Relaxed structures: In

Films of In with (001) faces were cut to different thicknesses. Each has the bulk's composition, and bare surfaces. The in-plane lattice was held at the bulk's, and all atoms relaxed.

In (P4132), relaxed in r2SCAN:
{"group": "P4_132", "cell": {"a": 8.156}, "sites": [["In", "8c", 0.034, 0.034, 0.034], ["In", "12d", 0.0725, 0.875, 0.6775]]}

In (P4132), relaxed in PBEsol:
{"group": "P4_132", "cell": {"a": 8.053}, "sites": [["In", "8c", 0.0511, 0.0511, 0.0511], ["In", "12d", 0.0556, 0.875, 0.6944]]}

In (P4132), relaxed in r2SCAN+rVV10:
{"group": "P4_132", "cell": {"a": 8.079}, "sites": [["In", "8c", 0.0414, 0.0414, 0.0414], ["In", "12d", 0.0651, 0.875, 0.6849]]}

The (001) surface of In (P4132), 4.0 Å film, relaxed in r2SCAN:
10
Lattice="8.1583 0 0 0 8.1583 0 0 0 16.2057" pbc="T T F"
In 3.544 2.884 6.09
In 6.506 1.975 6.688
In 1.22 1.011 6.805
In 3.582 5.218 7.952
In 4.448 0.083 8.109
In 0.369 3.996 8.097
In 7.662 7.019 8.254
In 5.299 3.068 9.401
In 2.427 2.105 9.517
In 7.623 1.196 10.116

The (001) surface of In (P4132), 4.0 Å film, relaxed in PBEsol:
10
Lattice="8.0533 0 0 0 8.0533 0 0 0 16.2057" pbc="T T F"
In 3.593 2.71 6.284
In 6.53 1.838 6.548
In 1.318 0.854 7.037
In 3.239 5.214 7.999
In 4.372 0.054 8.072
In 0.345 3.972 8.134
In 7.266 6.866 8.206
In 5.345 3.173 9.168
In 2.504 2.189 9.658
In 7.619 1.317 9.922

The (001) surface of In (P4132), 4.0 Å film, relaxed in r2SCAN+rVV10:
10
Lattice="8.0778 0 0 0 8.0778 0 0 0 16.2057" pbc="T T F"
In 3.503 2.862 6.114
In 6.449 1.962 6.664
In 1.223 0.969 6.816
In 3.519 5.189 7.966
In 4.417 0.087 8.119
In 0.378 3.952 8.087
In 7.558 6.928 8.24
In 5.262 3.07 9.389
In 2.41 2.077 9.542
In 7.542 1.177 10.092

The (001) surface of In (P4132), 6.0 Å film, relaxed in r2SCAN:
15
Lattice="8.1583 0 0 0 8.1583 0 0 0 18.2192" pbc="T T F"
In 6.718 1.67 6.858
In 0.649 3.68 7.527
In 1.593 0.438 7.614
In 3.75 2.577 7.618
In 7.568 6.552 7.589
In 4.724 7.724 7.761
In 2.933 5.477 8.214
In 6.078 4.038 9.11
In 7.517 0.893 10.005
In 1.605 2.685 10.458
In 4.617 1.71 10.601
In 0.433 5.529 10.63
In 2.477 7.712 10.605
In 5.72 6.768 10.692
In 3.71 4.678 11.361

The (001) surface of In (P4132), 6.0 Å film, relaxed in PBEsol:
15
Lattice="8.0533 0 0 0 8.0533 0 0 0 18.2192" pbc="T T F"
In 6.622 1.582 6.85
In 0.653 3.586 7.403
In 1.635 0.419 7.566
In 3.737 2.58 7.622
In 7.51 6.439 7.611
In 4.687 7.594 7.893
In 2.827 5.425 8.272
In 6.036 4.022 9.11
In 7.438 0.814 9.947
In 1.554 2.674 10.326
In 4.593 1.724 10.597
In 0.399 5.497 10.609
In 2.432 7.675 10.653
In 5.6 6.692 10.816
In 3.595 4.609 11.369

The (001) surface of In (P4132), 6.0 Å film, relaxed in r2SCAN+rVV10:
15
Lattice="8.0778 0 0 0 8.0778 0 0 0 18.2192" pbc="T T F"
In 6.619 1.664 6.808
In 0.652 3.629 7.469
In 1.606 0.413 7.563
In 3.712 2.574 7.633
In 7.504 6.468 7.59
In 4.693 7.639 7.814
In 2.876 5.439 8.295
In 6.032 4.012 9.11
In 7.458 0.857 9.924
In 1.58 2.673 10.405
In 4.593 1.692 10.586
In 0.409 5.485 10.629
In 2.432 7.665 10.656
In 5.648 6.71 10.75
In 3.684 4.599 11.411

The (001) surface of In (P4132), 8.1 Å film, relaxed in r2SCAN:
20
Lattice="8.1583 0 0 0 8.1583 0 0 0 20.2327" pbc="T T F"
In 3.701 2.778 6.621
In 6.863 1.613 7.002
In 0.713 4.034 7.185
In 6.739 6.432 7.589
In 1.33 8.069 7.882
In 3.47 5.641 8.156
In 4.406 0.45 8.622
In 5.692 3.666 9.204
In 2.3 2.637 9.586
In 0.566 5.471 10.078
In 7.592 1.392 10.155
In 5.859 6.716 10.647
In 2.466 7.746 11.028
In 3.752 4.529 11.61
In 4.689 1.561 12.077
In 6.828 3.99 12.351
In 1.419 2.353 12.643
In 7.445 8.113 13.048
In 1.295 5.693 13.231
In 4.457 6.857 13.611

The (001) surface of In (P4132), 8.1 Å film, relaxed in PBEsol:
20
Lattice="8.0533 0 0 0 8.0533 0 0 0 20.2327" pbc="T T F"
In 3.647 2.754 6.647
In 6.76 1.589 6.95
In 0.683 3.976 7.218
In 6.656 6.38 7.619
In 1.341 7.991 7.846
In 3.388 5.564 8.253
In 4.379 0.461 8.644
In 5.67 3.619 9.205
In 2.287 2.596 9.583
In 7.506 1.31 10.109
In 0.547 5.337 10.124
In 5.766 6.623 10.65
In 2.383 7.646 11.028
In 3.674 4.487 11.589
In 4.665 1.538 11.979
In 6.712 3.964 12.387
In 1.397 2.353 12.614
In 7.371 8.003 13.014
In 1.294 5.615 13.283
In 4.407 6.78 13.586

The (001) surface of In (P4132), 8.1 Å film, relaxed in r2SCAN+rVV10:
20
Lattice="8.0778 0 0 0 8.0778 0 0 0 20.2327" pbc="T T F"
In 3.691 2.755 6.629
In 6.815 1.594 7.005
In 0.717 4.024 7.168
In 6.649 6.371 7.602
In 1.327 7.972 7.875
In 3.453 5.587 8.174
In 4.378 0.467 8.657
In 5.656 3.614 9.224
In 2.267 2.621 9.566
In 0.548 5.384 10.073
In 7.53 1.345 10.159
In 5.81 6.66 10.667
In 2.422 7.653 11.009
In 3.699 4.506 11.576
In 4.625 1.548 12.058
In 6.751 3.933 12.357
In 1.428 2.332 12.63
In 7.36 8.063 13.064
In 1.262 5.633 13.227
In 4.387 6.794 13.604
